Crystal record: Ni2In (C2/m)

This crystal was built from Cu2In (P63/mmc) by relaxing it anew from a structure of space group C2/m, then replacing Cu by Ni.

How was it computed?
The geometry is from PBEsol (VASP, 500 eV cutoff) under symmetry constraints. Values from the machine-learned potential MACE-MPA-0 follow a separate relaxation.

Computing times, on virtual CPUs of a shared Intel Xeon server
Method | k-points | One run
PBEsol (VASP) | 12×12×6 | 3.2 min on 2 CPUs
MACE-MPA-0 | n/a | under 1 s on 1 CPU
One run is the wall time to compute the 6-atom cell from scratch, at fixed geometry with those k-points, plus any analysis of its bands, orbitals and charges, which differs between methods.

The cell's proportions changed by 52% as it relaxed. A machine-learned potential finds that this structure, once disturbed, distorts and gains at least 11 meV per atom. The properties listed below are for a state with no moment on Ni. The density of states is a broadened average over interpolated bands, and can be 20% or more from the value at the Fermi level itself.

Where are the atoms?
The crystal is monoclinic (C2/m). Its primitive cell in JSON:
{"lattice_angstrom": [[0.0, -3.7266, 0.0], [-4.5052, 1.8633, -0.0177], [2.1677, 0.0, -4.8272]], "species": ["Ni", "Ni", "Ni", "Ni", "In", "In"], "fractional": [[0.0009, 0.0017, 0.7683], [0.9991, 0.9983, 0.2317], [0.6441, 0.2881, 0.0858], [0.3559, 0.7119, 0.9142], [0.6713, 0.3426, 0.6246], [0.3287, 0.6574, 0.3754]]}

What does the calculation predict?
Formation energy (eV/atom): PBEsol gives −0.025, MACE-MPA-0 gives 0.009
Volume per atom (Å³): PBEsol gives 13.53, MACE-MPA-0 gives 14.15
Bulk modulus (GPa): MACE-MPA-0 gives 108
Density of states at E_F (states/eV per atom): PBEsol gives 0.82

It has no band gap in PBEsol, and the states at the Fermi level are mainly Ni d.

What is known of its stability?
At 0 K, MACE-MPA-0 finds it unstable, with imaginary vibration in a supercell of 48 atoms (down to 46i cm⁻¹).